Crystal record: Ta7NbC4 (P3m1)

The starting structure is that of Ta2C (P-3m1), with 1/8 of the Ta replaced by Nb in one ordered arrangement.

Structure relaxed by r2SCAN in our DFT code. Relaxed separately: PBEsol (our DFT code), the machine-learned potential PET-OMat-S and the hybrid HSE06 (our DFT code).

Computing times, on virtual CPUs of a shared AMD EPYC server
Method | k-points | One run
r2SCAN (our DFT code) | 10×10×2 | 65 s on 1 CPU
r2SCAN (VASP) | 10×10×2 | not given
PBEsol (our DFT code) | 10×10×2 | 36 s on 1 CPU
r2SCAN+SOC (our DFT code) | 10×10×2 | 52 s on 2 CPUs
HSE06 (our DFT code) | 4×4×1 | 57 s on 1 CPU
HSE06 (VASP) | 4×4×1 | not given
PET-OMat-S | n/a | under 1 s on 1 CPU
PBEsol+DMFT (w2dynamics) | 14×14×2 | not given
One run is the wall time to compute the 12-atom cell from scratch, at fixed geometry with those k-points, plus any analysis of its bands, orbitals and charges, which differs between methods. Semilocal runs correct the energies, forces and stresses of HSE06 (our DFT code) and HSE06 (VASP) for a coarse k-mesh, and a single run's time leaves them out. DMFT's k-points and times are for primitive cells, which can have fewer atoms, and one run covers its bands and all the iterations of its loop.

The formation energy's elemental references include diamond-cubic C.

Method | Formation energy (eV/atom) | Bulk modulus (GPa) | Shear modulus (GPa)
r2SCAN | −0.717 | n/a | n/a
PBEsol | −0.651 | 267 | 144
PET-OMat-S | −0.619 | 230 | 111
HSE06 | −0.781 | n/a | n/a

At 0 K, PBEsol finds no imaginary vibration at the zone centre.

data_Ta7NbC4
_symmetry_space_group_name_H-M 'P3m1'
_symmetry_Int_Tables_number 156
_cell_length_a 3.114
_cell_length_b 3.114
_cell_length_c 19.773
_cell_angle_alpha 90
_cell_angle_beta 90
_cell_angle_gamma 120
loop_
_atom_site_label
_atom_site_fract_x
_atom_site_fract_y
_atom_site_fract_z
C1 0 0 0.0002
C2 0 0 0.2498
C3 0 0 0.499
C4 0 0 0.7505
Nb1 0.3333 0.6667 0.5631
Ta1 0.3333 0.6667 0.0635
Ta2 0.6667 0.3333 0.1865
Ta3 0.3333 0.6667 0.3132
Ta4 0.6667 0.3333 0.4363
Ta5 0.6667 0.3333 0.6872
Ta6 0.3333 0.6667 0.8139
Ta7 0.6667 0.3333 0.9369

Ta has 3 C at 2.18 to 2.19 Å; Nb has 3 C at 2.20 Å.